Crystal record: PtIr2NiSi4 (Pm)

PtIr2NiSi4 was built from PtPd2NiSi4 (Pm; itself made from PtSi by substitution) by replacing Pd by Ir.

Method
We optimised the atoms and lattice with plane-wave PBEsol in VASP, keeping the symmetry. For comparison we relaxed it with the machine-learned potential PET-OMat-S.

Computing times, on virtual CPUs of a shared server
Method | k-points | One run
PBEsol (VASP) | 7×10×6 | 3.6 min on 1 CPU
r2SCAN+rVV10 (VASP) | 7×10×6 | 6 min on 4 CPUs
PET-OMat-S | n/a | under 1 s on 1 CPU
One run is the wall time to compute the 8-atom cell from scratch, at fixed geometry with those k-points, plus any analysis of its bands, orbitals and charges, which differs between methods.

The density of states is a broadened average over interpolated bands, and can be 20% or more from the value at the Fermi level itself. The properties listed below are for a state with no moment on Ni.

Properties
Formation energy (eV/atom): PBEsol gives −0.738, PET-OMat-S gives −0.658
Volume per atom (Å³): PBEsol gives 13.81, PET-OMat-S gives 14.20
Bulk modulus (GPa): PET-OMat-S gives 192
Density of states at E_F (states/eV per atom): PBEsol gives 0.17

It has no band gap in PBEsol.

Stability
At 0 K, PET-OMat-S finds a vibration that is very soft or unstable.

Structure
The crystal is monoclinic, Pm (No. 6), with a = 5.327 Å, b = 3.484 Å, c = 5.951 Å, β = 90.1°. Its sites are Si 1a (0.676, 0, 0.910), 1b (0.330, 1/2, 0.073), 1a (0.186, 0, 0.586), 1b (0.811, 1/2, 0.429); Ni 1b (0.495, 1/2, 0.700); Ir 1a (0.503, 0, 0.307), 1b (0.997, 1/2, 0.800); Pt 1a (0.001, 0, 0.196).